Relaxed structures: LaCu3Ge2

In LaCu3Ge2, one Ge atom in 12 was replaced by Si or Ga. All runs used one cell of 36 atoms, in which the atoms and the lattice relaxed.

LaCu3Ge2 (P63/mmc), relaxed in PBEsol:
{"group": "P6_3/mmc", "cell": {"a": 4.087, "c": 13.931}, "sites": [["Cu", "2a", 0, 0, 0], ["Cu", "4f", "1/3", "2/3", 0.5753], ["Ge", "4f", "1/3", "2/3", 0.1071], ["La", "2b", 0, 0, 0.25]]}

LaCu3Ge2 (P63/mmc), relaxed in r2SCAN+D3(BJ)-ATM:
{"group": "P6_3/mmc", "cell": {"a": 4.095, "c": 14.078}, "sites": [["Cu", "2a", 0, 0, 0], ["Cu", "4f", "1/3", "2/3", 0.5738], ["Ge", "4f", "1/3", "2/3", 0.1066], ["La", "2b", 0, 0, 0.25]]}

LaCu3Ge2 (P63/mmc), relaxed in HSE06:
{"group": "P6_3/mmc", "cell": {"a": 4.154, "c": 14.037}, "sites": [["Cu", "2a", 0, 0, 0], ["Cu", "4f", "1/3", "2/3", 0.576], ["Ge", "4f", "1/3", "2/3", 0.1068], ["La", "2b", 0, 0, 0.25]]}

Si substituting for Ge in LaCu3Ge2 (P63/mmc), 1 in 12, relaxed in r2SCAN:
{"group": "P31m", "cell": {"a": 7.108, "c": 14.14}, "sites": [["Cu", "1a", 0, 0, 0.0742], ["Cu", "1a", 0, 0, 0.4287], ["Cu", "2b", "1/3", "2/3", 0.0726], ["Cu", "2b", "1/3", "2/3", 0.4264], ["Cu", "3c", 0, 0.3275, 0.5751], ["Cu", "3c", 0, 0.3342, 0.9262], ["Cu", "3c", 0, 0.6666, 0.5019], ["Cu", "3c", 0, 0.6677, 0.9997], ["Ge", "1a", 0, 0, 0.894], ["Ge", "2b", "1/3", "2/3", 0.606], ["Ge", "2b", "1/3", "2/3", 0.8925], ["Ge", "3c", 0, 0.3336, 0.1063], ["Ge", "3c", 0, 0.3336, 0.3938], ["La", "3c", 0, 0.6669, 0.2502], ["La", "3c", 0, 0.6694, 0.7487], ["Si", "1a", 0, 0, 0.6021]]}

Si substituting for Ge in LaCu3Ge2 (P63/mmc), 1 in 12, relaxed in PBEsol:
{"group": "P31m", "cell": {"a": 7.069, "c": 13.921}, "sites": [["Cu", "1a", 0, 0, 0.5735], ["Cu", "1a", 0, 0, 0.9237], ["Cu", "2b", "1/3", "2/3", 0.5753], ["Cu", "2b", "1/3", "2/3", 0.9257], ["Cu", "3c", 0, 0.3322, 0.0003], ["Cu", "3c", 0, 0.3333, 0.4982], ["Cu", "3c", 0, 0.6656, 0.0756], ["Cu", "3c", 0, 0.672, 0.423], ["Ge", "1a", 0, 0, 0.1063], ["Ge", "2b", "1/3", "2/3", 0.1084], ["Ge", "2b", "1/3", "2/3", 0.3933], ["Ge", "3c", 0, 0.6663, 0.6068], ["Ge", "3c", 0, 0.6664, 0.893], ["La", "3c", 0, 0.3302, 0.2512], ["La", "3c", 0, 0.3331, 0.7498], ["Si", "1a", 0, 0, 0.3974]]}

Si substituting for Ge in LaCu3Ge2 (P63/mmc), 1 in 12, relaxed in r2SCAN+D3(BJ)-ATM:
{"group": "P31m", "cell": {"a": 7.081, "c": 14.067}, "sites": [["Cu", "1a", 0, 0, 0.5717], ["Cu", "1a", 0, 0, 0.9255], ["Cu", "2b", "1/3", "2/3", 0.5739], ["Cu", "2b", "1/3", "2/3", 0.9271], ["Cu", "3c", 0, 0.3323, 0.0003], ["Cu", "3c", 0, 0.3333, 0.4981], ["Cu", "3c", 0, 0.6658, 0.0741], ["Cu", "3c", 0, 0.6723, 0.4245], ["Ge", "1a", 0, 0, 0.1061], ["Ge", "2b", "1/3", "2/3", 0.1076], ["Ge", "2b", "1/3", "2/3", 0.3939], ["Ge", "3c", 0, 0.6664, 0.6063], ["Ge", "3c", 0, 0.6664, 0.8935], ["La", "3c", 0, 0.3306, 0.2513], ["La", "3c", 0, 0.3331, 0.7498], ["Si", "1a", 0, 0, 0.3978]]}

Si substituting for Ge in LaCu3Ge2 (P63/mmc), 1 in 12, relaxed in HSE06:
{"group": "P31m", "cell": {"a": 7.183, "c": 14.029}, "sites": [["Cu", "1a", 0, 0, 0.0766], ["Cu", "1a", 0, 0, 0.4274], ["Cu", "2b", "1/3", "2/3", 0.0752], ["Cu", "2b", "1/3", "2/3", 0.4235], ["Cu", "3c", 0, 0.3269, 0.5774], ["Cu", "3c", 0, 0.3341, 0.9238], ["Cu", "3c", 0, 0.6653, 0.5015], ["Cu", "3c", 0, 0.6675, 0.9997], ["Ge", "1a", 0, 0, 0.8937], ["Ge", "2b", "1/3", "2/3", 0.6061], ["Ge", "2b", "1/3", "2/3", 0.8922], ["Ge", "3c", 0, 0.3334, 0.3934], ["Ge", "3c", 0, 0.3335, 0.1067], ["La", "3c", 0, 0.667, 0.2503], ["La", "3c", 0, 0.669, 0.7488], ["Si", "1a", 0, 0, 0.6038]]}

Ga substituting for Ge in LaCu3Ge2 (P63/mmc), 1 in 12, relaxed in r2SCAN:
{"group": "P31m", "cell": {"a": 7.129, "c": 14.123}, "sites": [["Cu", "1a", 0, 0, 0.0729], ["Cu", "1a", 0, 0, 0.4216], ["Cu", "2b", "1/3", "2/3", 0.0742], ["Cu", "2b", "1/3", "2/3", 0.427], ["Cu", "3c", 0, 0.3327, 0.9268], ["Cu", "3c", 0, 0.3376, 0.5731], ["Cu", "3c", 0, 0.6657, 0.0003], ["Cu", "3c", 0, 0.6711, 0.5001], ["Ga", "1a", 0, 0, 0.601], ["Ge", "1a", 0, 0, 0.8923], ["Ge", "2b", "1/3", "2/3", 0.6071], ["Ge", "2b", "1/3", "2/3", 0.8942], ["Ge", "3c", 0, 0.333, 0.1067], ["Ge", "3c", 0, 0.3332, 0.3946], ["La", "3c", 0, 0.6654, 0.7509], ["La", "3c", 0, 0.6662, 0.2499]]}

Ga substituting for Ge in LaCu3Ge2 (P63/mmc), 1 in 12, relaxed in PBEsol:
{"group": "P31m", "cell": {"a": 7.091, "c": 13.898}, "sites": [["Cu", "1a", 0, 0, 0.075], ["Cu", "1a", 0, 0, 0.42], ["Cu", "2b", "1/3", "2/3", 0.076], ["Cu", "2b", "1/3", "2/3", 0.425], ["Cu", "3c", 0, 0.3329, 0.9249], ["Cu", "3c", 0, 0.3372, 0.575], ["Cu", "3c", 0, 0.666, 0.0003], ["Cu", "3c", 0, 0.6703, 0.4999], ["Ga", "1a", 0, 0, 0.6023], ["Ge", "1a", 0, 0, 0.8918], ["Ge", "2b", "1/3", "2/3", 0.6077], ["Ge", "2b", "1/3", "2/3", 0.8934], ["Ge", "3c", 0, 0.333, 0.1073], ["Ge", "3c", 0, 0.3333, 0.3939], ["La", "3c", 0, 0.6654, 0.7508], ["La", "3c", 0, 0.6661, 0.25]]}

Ga substituting for Ge in LaCu3Ge2 (P63/mmc), 1 in 12, relaxed in r2SCAN+D3(BJ)-ATM:
{"group": "P31m", "cell": {"a": 7.102, "c": 14.049}, "sites": [["Cu", "1a", 0, 0, 0.5785], ["Cu", "1a", 0, 0, 0.9267], ["Cu", "2b", "1/3", "2/3", 0.5733], ["Cu", "2b", "1/3", "2/3", 0.9255], ["Cu", "3c", 0, 0.3291, 0.4999], ["Cu", "3c", 0, 0.3342, 0.9997], ["Cu", "3c", 0, 0.6626, 0.4265], ["Cu", "3c", 0, 0.6672, 0.0735], ["Ga", "1a", 0, 0, 0.3986], ["Ge", "1a", 0, 0, 0.1077], ["Ge", "2b", "1/3", "2/3", 0.106], ["Ge", "2b", "1/3", "2/3", 0.3928], ["Ge", "3c", 0, 0.6668, 0.6056], ["Ge", "3c", 0, 0.667, 0.8932], ["La", "3c", 0, 0.3339, 0.7501], ["La", "3c", 0, 0.3345, 0.2492]]}

Ga substituting for Ge in LaCu3Ge2 (P63/mmc), 1 in 12, relaxed in HSE06:
{"group": "P31m", "cell": {"a": 7.2, "c": 14.042}, "sites": [["Cu", "1a", 0, 0, 0.5804], ["Cu", "1a", 0, 0, 0.9253], ["Cu", "2b", "1/3", "2/3", 0.5755], ["Cu", "2b", "1/3", "2/3", 0.9236], ["Cu", "3c", 0, 0.3301, 0.5007], ["Cu", "3c", 0, 0.3345, 0.9995], ["Cu", "3c", 0, 0.6619, 0.4249], ["Cu", "3c", 0, 0.6674, 0.0751], ["Ga", "1a", 0, 0, 0.3986], ["Ge", "1a", 0, 0, 0.1081], ["Ge", "2b", "1/3", "2/3", 0.1058], ["Ge", "2b", "1/3", "2/3", 0.3923], ["Ge", "3c", 0, 0.667, 0.8929], ["Ge", "3c", 0, 0.6671, 0.6059], ["La", "3c", 0, 0.3339, 0.7499], ["La", "3c", 0, 0.3356, 0.2488]]}
